Relaxed structures: BiSb3Se2Te4

One point defect at a time was put into BiSb3Se2Te4: Se vacancy (next to 1 Bi and 5 Sb); Bi-on-Se antisite (next to 1 Bi and 5 Sb). The perfect cell has 30 atoms. Its lattice was held, and the atoms relaxed.

A neutral Se vacancy (next to 1 Bi and 5 Sb) in BiSb3Se2Te4 (P1), 30-atom cell, relaxed in PBE+D3(BJ) (VASP):
29
Lattice="0.8496 -4.2147 -7.26 9.877 2.1074 -0.0624 -0.8496 -8.4295 7.26" pbc="T T T"
Te 1.994 -4.215 -4.709
Sb 7.26 -4.168 -4.114
Sb 3.531 -6.312 -3.281
Sb 3.533 -2.108 -3.325
Te 8.783 -6.321 -2.706
Te 8.886 -2.105 -2.689
Se 5.086 -8.455 -1.866
Se 5.128 -4.21 -1.889
Te 1.639 -2.06 -1.063
Te 1.493 -10.548 -1.049
Te 1.562 -6.334 -1.021
Bi 6.74 -6.336 -0.424
Bi 6.781 -2.118 -0.44
Bi 6.492 -10.554 -0.213
Sb 3.092 -8.495 0.38
Sb 3.173 -4.201 0.36
Sb 3.257 0.121 0.388
Te 8.359 -8.466 1.024
Te 8.399 0.039 0.99
Te 8.381 -4.23 1.053
Se 4.705 -6.353 1.811
Se 4.729 -2.064 1.776
Te 1.115 -4.192 2.541
Te 1.054 -8.455 2.587
Sb 6.382 -8.467 3.189
Sb 6.332 -4.247 3.206
Sb 2.639 -6.319 3.97
Te 7.819 -6.352 4.644
Se 4.255 -8.42 5.388

A neutral Bi-on-Se antisite (next to 1 Bi and 5 Sb) in BiSb3Se2Te4 (P1), 30-atom cell, relaxed in PBE+D3(BJ) (VASP):
30
Lattice="0.8496 -4.2147 -7.26 9.877 2.1074 -0.0624 -0.8496 -8.4295 7.26" pbc="T T T"
Bi 5.553 -2.097 -5.433
Te 1.906 -4.223 -4.695
Sb 7.258 -4.254 -4.035
Sb 3.482 -6.314 -3.274
Sb 3.412 -2.109 -3.226
Te 8.829 -2.11 -2.675
Te 8.883 -6.392 -2.634
Se 5.126 -8.428 -1.871
Se 5.087 -4.216 -1.87
Te 1.443 -6.256 -1.096
Te 1.511 -10.535 -1.047
Te 1.344 -2.163 -0.981
Bi 6.849 -10.541 -0.484
Bi 6.764 -6.327 -0.426
Bi 6.726 -2.112 -0.428
Sb 3.082 -8.389 0.326
Sb 3.064 -0.037 0.341
Sb 3.055 -4.203 0.354
Te 8.437 -8.423 1.043
Te 8.403 -4.202 1.014
Te 8.403 -0.033 1.051
Se 4.716 -6.304 1.8
Se 4.701 -2.13 1.816
Te 1.096 -8.395 2.558
Te 1.089 -4.23 2.601
Sb 6.441 -8.387 3.219
Sb 6.421 -4.225 3.202
Sb 2.684 -6.319 3.987
Te 8.142 -6.261 4.533
Se 4.245 -8.435 5.395
